Relaxed structures: SnSi2

In SnSi2, every Sn atom was replaced by C, Ge or Pb. Each began in the structure of SnSi2, and the atoms and the lattice relaxed within its symmetry.

SnSi2 (Cm), relaxed in PBE (VASP):
{"group": "Cm", "cell": {"a": 13.774, "b": 4.105, "c": 11.747, "beta": 115.57}, "sites": [["Si", "2a", 0.0071, 0.5, 0.3721], ["Si", "2a", 0.1646, 0.5, 0.5715], ["Si", "2a", 0.3324, 0.5, 0.5596], ["Si", "2a", 0.3454, 0, 0.925], ["Si", "2a", 0.3487, 0.5, 0.04], ["Si", "2a", 0.4855, 0.5, 0.7522], ["Si", "2a", 0.4869, 0, 0.8603], ["Si", "2a", 0.4911, 0.5, 0.2518], ["Sn", "2a", 0.161, 0, 0.7093], ["Sn", "2a", 0.1616, 0, 0.2125], ["Sn", "2a", 0.1675, 0.5, 0.059], ["Sn", "2a", 0.3482, 0, 0.4369]]}

CSi2 (Cm), relaxed in PBE (VASP):
{"group": "Cm", "cell": {"a": 11.9, "b": 2.957, "c": 9.72, "beta": 114.73}, "sites": [["C", "2a", 0.1631, 0, 0.7049], ["C", "2a", 0.187, 0.5, 0.1302], ["C", "2a", 0.1962, 0, 0.226], ["C", "2a", 0.3116, 0, 0.3798], ["Si", "2a", 0.0178, 0, 0.7401], ["Si", "2a", 0.023, 0, 0.213], ["Si", "2a", 0.0252, 0.5, 0.948], ["Si", "2a", 0.1565, 0.5, 0.5865], ["Si", "2a", 0.3094, 0, 0.8789], ["Si", "2a", 0.3134, 0.5, 0.0625], ["Si", "2a", 0.3236, 0.5, 0.5087], ["Si", "2a", 0.4732, 0, 0.3713]]}

GeSi2 (Cm), relaxed in PBE (VASP):
{"group": "Cm", "cell": {"a": 13.025, "b": 3.928, "c": 11.108, "beta": 115.25}, "sites": [["Ge", "2a", 0.1649, 0, 0.2089], ["Ge", "2a", 0.1656, 0, 0.7084], ["Ge", "2a", 0.1664, 0.5, 0.0775], ["Ge", "2a", 0.3369, 0, 0.4219], ["Si", "2a", 0.002, 0.5, 0.3746], ["Si", "2a", 0.1665, 0.5, 0.5808], ["Si", "2a", 0.3337, 0.5, 0.5463], ["Si", "2a", 0.3361, 0, 0.9186], ["Si", "2a", 0.3367, 0.5, 0.0408], ["Si", "2a", 0.4968, 0, 0.8709], ["Si", "2a", 0.4969, 0.5, 0.7505], ["Si", "2a", 0.4974, 0.5, 0.2507]]}

PbSi2 (Cm), relaxed in PBE (VASP):
{"group": "Cm", "cell": {"a": 14.201, "b": 4.083, "c": 12.223, "beta": 116.31}, "sites": [["Pb", "2a", 0.1575, 0, 0.71], ["Pb", "2a", 0.1637, 0, 0.2207], ["Pb", "2a", 0.1687, 0.5, 0.0488], ["Pb", "2a", 0.359, 0, 0.4468], ["Si", "2a", 0.0098, 0.5, 0.3681], ["Si", "2a", 0.1616, 0.5, 0.5633], ["Si", "2a", 0.328, 0.5, 0.5648], ["Si", "2a", 0.3502, 0, 0.9287], ["Si", "2a", 0.3558, 0.5, 0.0405], ["Si", "2a", 0.4772, 0.5, 0.7519], ["Si", "2a", 0.4802, 0, 0.8566], ["Si", "2a", 0.4883, 0.5, 0.25]]}

PbSi2 (Cm), held on the lattice of SnSi2, relaxed in PBE (VASP):
{"group": "Cm", "cell": {"a": 13.774, "b": 4.105, "c": 11.747, "beta": 115.57}, "sites": [["Pb", "2a", 0.1573, 0, 0.7096], ["Pb", "2a", 0.1651, 0, 0.2212], ["Pb", "2a", 0.1685, 0.5, 0.0498], ["Pb", "2a", 0.3605, 0, 0.4499], ["Si", "2a", 0.0095, 0.5, 0.3662], ["Si", "2a", 0.1605, 0.5, 0.5653], ["Si", "2a", 0.3283, 0.5, 0.5641], ["Si", "2a", 0.3483, 0, 0.9274], ["Si", "2a", 0.3552, 0.5, 0.038], ["Si", "2a", 0.4788, 0.5, 0.7533], ["Si", "2a", 0.4812, 0, 0.8552], ["Si", "2a", 0.4867, 0.5, 0.2499]]}
